Relaxed structures: TaS2H

Sheets with different numbers of (0001) layers were taken from layered TaS2H, stacked as in the bulk. Indices refer to the conventional cell of the ordered crystal (R3m). Each sheet stands free in vacuum, and its atoms and in-plane lattice relaxed.

TaS2H (R3m), relaxed in rev-vdW-DF2 (VASP):
{"group": "R3m", "cell": {"a": 3.329, "c": 18.809}, "sites": [["H", "3a", 0, 0, 0.3332], ["S", "3a", 0, 0, 0.5796], ["S", "3a", 0, 0, 0.7538], ["Ta", "3a", 0, 0, 0.0001]]}

TaS2H (R3m), relaxed in LDA (ABINIT):
{"group": "R3m", "cell": {"a": 3.279, "c": 18.392}, "sites": [["H", "3a", 0, 0, 0.667], ["S", "3a", 0, 0, 0.2454], ["S", "3a", 0, 0, 0.4212], ["Ta", "3a", 0, 0, 0.9998]]}

A sheet of TaS2H (R3m), 1 layer, relaxed in HSE06+D3 (VASP):
4
Lattice="3.308 0 0 -1.654 2.8648 0 0 0 16.2774" pbc="T T F"
S 1.654 0.955 6.519
Ta 0 0 8.139
H 0 1.91 8.139
S 1.654 0.955 9.759

A sheet of TaS2H (R3m), 1 layer, relaxed in rev-vdW-DF2 (VASP):
4
Lattice="3.327 0 0 -1.6635 2.8813 0 0 0 16.2774" pbc="T T F"
S 1.664 0.96 6.5
Ta 0 0 8.139
H 0 1.921 8.139
S 1.664 0.96 9.778

A sheet of TaS2H (R3m), 1 layer, relaxed in r2SCAN+D3(BJ) (VASP):
4
Lattice="3.3257 0 0 -1.6629 2.8802 0 0 0 16.2774" pbc="T T F"
S 1.663 0.96 6.512
Ta 0 0 8.139
H 0 1.92 8.139
S 1.663 0.96 9.766

A sheet of TaS2H (R3m), 1 layer, relaxed in LDA (ABINIT):
4
Lattice="3.2767 0 0 -1.6384 2.8377 0 0 0 16.2774" pbc="T T F"
S 1.638 0.946 6.523
Ta 0 0 8.139
H 0 1.892 8.139
S 1.638 0.946 9.755

A sheet of TaS2H (R3m), 2 layers, relaxed in HSE06+D3 (VASP):
8
Lattice="3.3066 0 0 -1.6533 2.8636 0 0 0 22.5478" pbc="T T F"
S 1.653 0.955 6.422
Ta 0 0 8.042
H 0 1.909 8.041
S 1.653 0.955 9.66
S 0 0 12.889
H 1.653 0.955 14.508
Ta 0 1.909 14.506
S 0 0 16.127

A sheet of TaS2H (R3m), 2 layers, relaxed in rev-vdW-DF2 (VASP):
8
Lattice="3.328 0 0 -1.664 2.8821 0 0 0 22.5478" pbc="T T F"
S 1.664 0.961 6.488
Ta 0 0 8.126
H 0 1.921 8.128
S 1.664 0.961 9.767
S 0 0 12.782
H 1.664 0.961 14.423
Ta 0 1.921 14.421
S 0 0 16.06

A sheet of TaS2H (R3m), 2 layers, relaxed in r2SCAN+D3(BJ) (VASP):
8
Lattice="3.3245 0 0 -1.6623 2.8791 0 0 0 22.5478" pbc="T T F"
S 1.662 0.96 6.489
Ta 0 0 8.116
H 0 1.919 8.118
S 1.662 0.96 9.743
S 0 0 12.806
H 1.662 0.96 14.433
Ta 0 1.919 14.431
S 0 0 16.059

A sheet of TaS2H (R3m), 4 layers, relaxed in HSE06+D3 (VASP):
16
Lattice="3.3062 0 0 -1.6531 2.8633 0 0 0 35.0886" pbc="T T F"
S 1.653 0.954 6.293
Ta 0 0 7.913
H 0 1.909 7.915
S 1.653 0.954 9.531
S 0 0 12.72
H 1.653 0.954 14.339
Ta 0 1.909 14.337
S 0 0 15.955
S 0 1.909 19.132
Ta 1.653 0.954 20.749
H 0 0 20.752
S 0 1.909 22.367
S 1.653 0.954 25.56
Ta 0 0 27.178
H 0 1.909 27.178
S 1.653 0.954 28.798

A sheet of TaS2H (R3m), 4 layers, relaxed in rev-vdW-DF2 (VASP):
16
Lattice="3.3286 0 0 -1.6643 2.8826 0 0 0 35.0886" pbc="T T F"
S 1.664 0.961 6.469
Ta 0 0 8.107
H 0 1.922 8.109
S 1.664 0.961 9.747
S 0 0 12.76
H 1.664 0.961 14.403
Ta 0 1.922 14.398
S 0 0 16.039
S 0 1.922 19.05
H 0 0 20.693
Ta 1.664 0.961 20.688
S 0 1.922 22.329
S 1.664 0.961 25.342
Ta 0 0 26.98
H 0 1.922 26.983
S 1.664 0.961 28.619

A sheet of TaS2H (R3m), 4 layers, relaxed in r2SCAN+D3(BJ) (VASP):
16
Lattice="3.324 0 0 -1.662 2.8786 0 0 0 35.0886" pbc="T T F"
S 1.662 0.96 6.474
Ta 0 0 8.101
H 0 1.919 8.103
S 1.662 0.96 9.727
S 0 0 12.773
H 1.662 0.96 14.401
Ta 0 1.919 14.397
S 0 0 16.023
S 0 1.919 19.066
H 0 0 20.694
Ta 1.662 0.96 20.69
S 0 1.919 22.317
S 1.662 0.96 25.361
Ta 0 0 26.986
H 0 1.919 26.988
S 1.662 0.96 28.614
